Computed properties of CaZr2Pt2 (I4/mmm)

The starting structure is a calculated one from the Open Quantum Materials Database.

The geometry is from r2SCAN (our DFT code, 500 eV cutoff) under symmetry constraints. Values from the hybrid HSE06 (our DFT code) follow a separate relaxation.

Computing times, on virtual CPUs of a shared AMD EPYC server
Method | k-points | One run
r2SCAN (our DFT code) | 8×8×8 | 42 s on 1 CPU
MS1 (VASP) | 8×8×8 | not given
r2SCAN+SOC (our DFT code) | 8×8×8 | 96 s on 1 CPU
HSE06 (our DFT code) | 7×7×7 | 52 s on 4 CPUs
HISS (our DFT code) | 7×7×7 | 60 s on 4 CPUs
One run is the wall time to compute the 5-atom cell from scratch, at fixed geometry with those k-points, plus any analysis of its bands, orbitals and charges, which differs between methods.

The plasma energy is the unscreened one, from the bands' slopes on the Fermi surface, which was sampled on a fine grid of its own, and not on the k-mesh. It is not the plasmon's energy, which is shifted by transitions between bands. Among metals that have been measured, Drude fits to optical data mostly come within 10% of such values for simple and noble metals. They are up to about 40% lower for transition metals and their compounds, and lower still for strongly correlated ones. The mean over directions is a root mean square. Spin-orbit coupling can matter with Pt: in tests on metals with 5d elements, it lowered the plasma energy by 5% typically and 17% at most. The resistivity is only the part that phonons cause in a perfect, ordered crystal, by the Boltzmann equation with harmonic phonons and no thermal expansion. In tests, half of 74 compounds measured 1.1 to 2 times r2SCAN's value, or 1.2 to 2.1 times PBEsol's, in part from their defects. A quarter measured more, carbides often several times as much, and a few about a third less than was computed. Spin-orbit coupling is left out, and can matter with Pt: in tests with Ta, W, Re, Ir and Pt, leaving it out put the resistivity 4 to 36% low. The mean over directions is the inverse of the mean conductivity, and is near a polycrystal's value. HSE06 tends to make a metal's bands too wide and its moments too large, so a GGA is often nearer to measurement.

The crystal is tetragonal (I4/mmm). Its primitive cell in extended XYZ format, in Å:
5
Lattice="-4.6516 0 0 0 4.6516 0 2.3258 -2.3258 -5.3313" pbc="T T T"
Ca 0 0 0
Zr -2.326 0 -2.666
Zr 0 2.326 -2.666
Pt -2.326 2.326 -1.307
Pt 0 0 -4.024

Property | r2SCAN | HSE06
Formation energy (eV/atom) | −0.930 | −0.936
Volume per atom (Å³) | 23.07 | 22.98
Resistivity from phonons at 300 K (mean over directions), in μΩ cm | 20.0 | n/a
Drude plasma energy (mean over directions), in eV | 3.39 | n/a

It has no band gap in r2SCAN. It has none in HSE06 or HISS either.

At 0 K, r2SCAN finds no imaginary vibration in a supercell of 135 atoms.